Computed properties of HfTiVS6 (P312)

This crystal was modelled from HfZrVS6 (P312; itself made from HfS2 by substitution) by replacing Zr by Ti.

We optimised the atoms and lattice with plane-wave r2SCAN+D3(BJ) in VASP, keeping the symmetry. We then ran the hybrid sX-LDA (VASP) on the result. For comparison we relaxed it with rev-vdW-DF2 (VASP).

Computing times, on virtual CPUs of a shared Intel Xeon server
Method | k-points | One run
r2SCAN+D3(BJ) (VASP) | 6×6×6 | not given
r2SCAN+D3(BJ) (GPAW) | 6×6×6 | 3.3 min on 8 CPUs
rev-vdW-DF2 (VASP) | 6×6×6 | not given
r2SCAN+rVV10 (VASP) | 6×6×6 | not given
sX-LDA (VASP) | 3×3×3 | not given
PBEsol+DMFT (w2dynamics) | 6×6×6 | not given
One run is the wall time to compute the 9-atom cell from scratch, at fixed geometry with those k-points, plus any analysis of its bands, orbitals and charges, which differs between methods. DMFT's k-points and times are for primitive cells, which can have fewer atoms, and one run covers its bands and all the iterations of its loop.

r2SCAN+D3(BJ) tends to overstate a metal's moments. The formation energy's elemental references include the S8 molecule. sX-LDA is the LDA with full exact exchange under Thomas-Fermi (exponential) screening. This is VASP's form of it, with one range for all crystals, so its errors needn't be those of other published forms. The density of states is a broadened average over interpolated bands, and can be 20% or more from the value at the Fermi level itself. The spins were started parallel, and another order may lie lower.

The crystal is trigonal (P312). Its primitive cell in JSON:
{"lattice_angstrom": [[5.9603, 0.0, 0.0], [-2.9802, 5.1618, 0.0], [0.0, 0.0, 5.7354]], "species": ["S", "S", "S", "S", "S", "S", "V", "Ti", "Hf"], "fractional": [[0.3224, 0.3368, 0.753], [0.0145, 0.3368, 0.247], [0.0145, 0.6776, 0.753], [0.6632, 0.6776, 0.247], [0.6632, 0.9855, 0.753], [0.3224, 0.9855, 0.247], [0.3333, 0.6667, 0.0], [0.0, 0.0, 0.0], [0.6667, 0.3333, 0.0]]}

Property | r2SCAN+D3(BJ) | sX-LDA | rev-vdW-DF2
Formation energy (eV/atom) | −1.471 | n/a | −1.358
Spin moment per atom (μB) | 0.11 | 0.22 | 0.11
Volume per atom (Å³) | 19.61 | n/a | 19.17
Density of states at E_F (states/eV per atom) | 0.35 | n/a | 0.51

It has no band gap in r2SCAN+D3(BJ), and the states at the Fermi level are mainly V d and S p. The hybrid HSE06+D3(BJ) in the program VASP has no result, as it failed a test of convergence. Dynamical mean-field theory (PBEsol+DMFT in w2dynamics; U = 4.9 eV and J = 0.64 eV on V d; a static U of 3 eV on S p) describes the paramagnet at 600 K. Such results depend on U and J, and some true Mott insulators stay metals. The paramagnet is a metal whose quasiparticles are damped, so its mass enhancement is rough. It has a mass enhancement of 1.8 and unscreened d moments of up to 1.0 μB.